Computed properties of NbRhCuIn (F-43m)

The starting structure is a calculated one from the Open Quantum Materials Database.

r2SCAN: meta-GGA DFT (our DFT code), gave the structure
HSE06: hybrid DFT (VASP), at the r2SCAN geometry
PBEsol: plane-wave DFT (our DFT code), relaxed for itself
PET-OMat-S: machine-learned potential, relaxed for itself

Computing times, on virtual CPUs of a shared Intel Xeon server
Method | k-points | One run
r2SCAN (our DFT code) | 7×7×7 | 20 s on 1 CPU
r2SCAN (GPAW) | 7×7×7 | not given
PBEsol (our DFT code) | 7×7×7 | 13 s on 1 CPU
r2SCAN+rVV10 (our DFT code) | 7×7×7 | 52 s on 1 CPU
HSE06 (VASP) | 4×4×4 | not given
HISS (our DFT code) | 4×4×4 | 44 s on 1 CPU
PET-OMat-S | n/a | under 1 s on 1 CPU
One run is the wall time to compute the 4-atom cell from scratch, at fixed geometry with those k-points, plus any analysis of its bands, orbitals and charges, which differs between methods. Semilocal runs correct the energies, forces and stresses of HSE06 (VASP) and HISS (our DFT code) for a coarse k-mesh, and a single run's time leaves them out.

The HSE06 k-mesh is coarse, which can put its gap about 0.1 eV off.

data_NbRhCuIn
_symmetry_space_group_name_H-M 'F-43m'
_symmetry_Int_Tables_number 216
_cell_length_a 6.321
_cell_length_b 6.321
_cell_length_c 6.321
_cell_angle_alpha 90
_cell_angle_beta 90
_cell_angle_gamma 90
loop_
_atom_site_label
_atom_site_fract_x
_atom_site_fract_y
_atom_site_fract_z
Cu1 0.25 0.25 0.75
Nb1 0 0 0
Rh1 0.25 0.25 0.25
In1 0 0 0.5

Property | Method and value
Band gap (eV) | r2SCAN gives 0.06, HSE06 gives 0.35, PBEsol gives 0.06
Formation energy (eV/atom) | r2SCAN gives −0.273, PBEsol gives −0.221, PET-OMat-S gives −0.196
Volume per atom (Å³) | r2SCAN gives 15.78, PBEsol gives 15.52, PET-OMat-S gives 16.18
Bulk modulus (GPa) | PBEsol gives 186, PET-OMat-S gives 163
Shear modulus (GPa) | PBEsol gives 33, PET-OMat-S gives 35
Highest TO phonon at Γ (cm⁻¹) | PBEsol gives 188, PET-OMat-S gives 178

At 0 K, PBEsol finds no imaginary vibration at the zone centre, though PET-OMat-S finds a vibration that is very soft or unstable.